Hexagonal BaAu3Ni2 from first principles

BaAu3Ni2 was built from BaRh3Ni2 (P6/mmm) by replacing Rh by Au.

The DFT code relaxed the cell in PBEsol, with the DFT code's soft PAW datasets, plane waves to 420 eV, Gaussian smearing of 0.1 eV. A copy was also relaxed with the hybrid HSE06, the machine-learned potential PET-OMat-S and r2SCAN.

Computing times, on virtual CPUs of a shared AMD EPYC server
Method | k-points | One run
PBEsol | 9×9×10 | 44 s on 1 CPU
r2SCAN | 9×9×10 | 33 s on 1 CPU
HSE06 | 7×7×8 | 94 s on 6 CPUs
PET-OMat-S | n/a | under 1 s on 1 CPU
PBEsol+DMFT (w2dynamics) | 12×10×10 | not given
One run is the wall time to compute the 6-atom cell from scratch, at fixed geometry with those k-points, plus any analysis of its bands, orbitals and charges, which differs between methods. DMFT's k-points and times are for primitive cells, which can have fewer atoms, and one run covers its bands and all the iterations of its loop.

The properties listed below are for a state with no moment on Ni. HSE06 tends to make a metal's bands too wide and its moments too large, so a GGA is often nearer to measurement. The density of states is a broadened average over interpolated bands, and can be 20% or more from the value at the Fermi level itself.

The crystal is hexagonal (P6/mmm). Its primitive cell in extended XYZ format, in Å:
6
Lattice="5.5905 0 0 -2.7952 4.8415 0 0 0 4.1034" pbc="T T T"
Ni 0 3.228 0
Ni 2.795 1.614 0
Au 2.795 0 2.052
Au 1.398 2.421 2.052
Au -1.398 2.421 2.052
Ba 0 0 0

Property | PBEsol | HSE06 | PET-OMat-S | r2SCAN
Formation energy (eV/atom) | −0.258 | −0.226 | −0.279 | −0.264
Volume per atom (Å³) | 18.51 | 19.13 | 19.64 | 19.09
Bulk modulus (GPa) | 117 | n/a | 93 | 108
Density of states at E_F (states/eV per atom) | 0.63 | 0.30 | n/a | 0.58
Shear modulus (GPa) | 46 | n/a | 35 | 40
Debye temperature from elasticity (K) | 241 | n/a | 213 | 227
Highest phonon at Γ (cm⁻¹) | 237 | n/a | 220 | 227

It has no band gap in PBEsol, and the states at the Fermi level are mainly Ni d. It has none in HSE06 either. Dynamical mean-field theory (PBEsol+DMFT in w2dynamics; U = 8.5 eV and J = 0.93 eV on Ni d) describes the paramagnet at 600 K. Such results depend on U and J. The paramagnet is a Fermi liquid. It has a mass enhancement of 1.9 and no large unscreened d moment.

At 0 K, PBEsol finds no imaginary vibration at the zone centre.